Computed properties of Ba2Ag6AlGa3 (P-6m2)

Ba2Ag6AlGa3 was built from SrAg3Ga2 (P6/mmm) by replacing 25% of the Ga by Al in an ordered pattern, then replacing Sr by Ba.

PBEsol: plane-wave DFT (our DFT code), gave the structure
HSE06: hybrid DFT (our DFT code), relaxed for itself
PET-OMat-S: machine-learned potential, relaxed for itself

Computing times, on virtual CPUs of a shared AMD EPYC server
Method | k-points | One run
PBEsol (our DFT code) | 7×7×4 | 67 s on 1 CPU
r2SCAN (our DFT code) | 7×7×4 | 89 s on 1 CPU
r2SCAN+SOC (VASP) | 7×7×4 | not given
HSE06 (our DFT code) | 7×7×4 | 3.3 min on 12 CPUs
PET-OMat-S | n/a | 1.2 s on 1 CPU
One run is the wall time to compute the 12-atom cell from scratch, at fixed geometry with those k-points, plus any analysis of its bands, orbitals and charges, which differs between methods.

PBEsol: This metal's shear constants change too much with the k-mesh or smearing to give. HSE06 tends to make a metal's bands too wide and its moments too large, so a GGA is often nearer to measurement. The density of states is a broadened average over interpolated bands, and can be 20% or more from the value at the Fermi level itself.

data_Ba2Ag6AlGa3
_symmetry_space_group_name_H-M 'P-6m2'
_symmetry_Int_Tables_number 187
_cell_length_a 5.897
_cell_length_b 5.897
_cell_length_c 8.435
_cell_angle_alpha 90
_cell_angle_beta 90
_cell_angle_gamma 120
loop_
_atom_site_label
_atom_site_fract_x
_atom_site_fract_y
_atom_site_fract_z
Al1 0.3333 0.6667 0
Ga1 0.3333 0.6667 0.5
Ga2 0.6667 0.3333 0
Ga3 0.6667 0.3333 0.5
Ba1 0 0 0
Ba2 0 0 0.5
Ag1 0.001 0.5005 0.2486

At 0 K, PBEsol finds no imaginary vibration at the zone centre.

Formation energy (eV/atom): PBEsol gives −0.234, HSE06 gives −0.204, PET-OMat-S gives −0.229
Volume per atom (Å³): PBEsol gives 21.17, HSE06 gives 22.47, PET-OMat-S gives 22.51
Bulk modulus (GPa): PBEsol gives 66, PET-OMat-S gives 52
Density of states within 0.4 eV of E_F (states/eV per atom): PBEsol gives 0.50, HSE06 gives 0.45
Highest phonon at Γ (cm⁻¹): PBEsol gives 255, PET-OMat-S gives 240

It has no band gap in PBEsol. It has none in HSE06 either. With 9×9×5 k-points in place of 7×7×4, PBEsol gives a density of states within 0.4 eV of E_F of 0.54 states/eV per atom.